Crystal record: KBiZr2O6 (I-42m)

This crystal was derived from KLaSn2O6 (I-42m; itself made from SrTiO3 by substitution) by replacing Sn by Hf, then replacing La by Bi, then replacing Hf by Zr.

Method
Structure relaxed by r2SCAN in our DFT code. Also run on that structure: the hybrid HSEsol (VASP). Relaxed separately: PBEsol (VASP).

Computing times, on virtual CPUs of a shared Intel Xeon (Granite Rapids) server
Method | k-points | One run
r2SCAN (our DFT code) | 6×6×6 | 80 s on 1 CPU
r2SCAN (VASP) | 6×6×6 | not given
PBEsol (VASP) | 6×6×6 | not given
r2SCAN+rVV10 (our DFT code) | 6×6×6 | 41 s on 1 CPU
HSEsol (VASP) | 3×3×3 | not given
One run is the wall time to compute the 10-atom cell from scratch, at fixed geometry with those k-points, plus any analysis of its bands, orbitals and charges, which differs between methods.

A machine-learned potential finds that this structure, once disturbed, distorts and gains at least 33 meV per atom. Spin-orbit coupling is left out of the properties listed below, though the crystal holds Bi.

Structure
The crystal is tetragonal (I-42m). Its primitive cell in POSCAR format:
KBiZr2O6
1.0
-2.8615 2.8615 4.1972
2.8615 -2.8615 4.1972
2.8615 2.8615 -4.1972
O K Zr Bi
6 1 2 1
Direct
0.536 0.536 0.6288
0.0928 0.464 0
0.464 0.0928 0
0.9072 0.9072 0.3712
0.5 0 0.5
0 0.5 0.5
0 0 0
0.75 0.25 0.5
0.25 0.75 0.5
0.5 0.5 0

Properties
Method | Band gap (eV) | Formation energy (eV/atom) | Volume per atom (Å³) | Harmonic-mean electron mass (m_e)
r2SCAN | 2.81 | −2.781 | 13.75 | 0.484
HSEsol | 3.43 | n/a | n/a | n/a
PBEsol | 2.35 | −2.666 | 13.61 | 0.470

In r2SCAN the gap is indirect; the valence edge is mainly O p; the conduction edge is mainly Bi p.

Experiment
A sample of this composition has been made, with a cell that fits Pm-3m (Lelievre et al., 2023).

Stability
At 0 K, the machine-learned potential MACE-MPA-0 finds it unstable, with imaginary vibration at the zone centre (down to 135i cm⁻¹).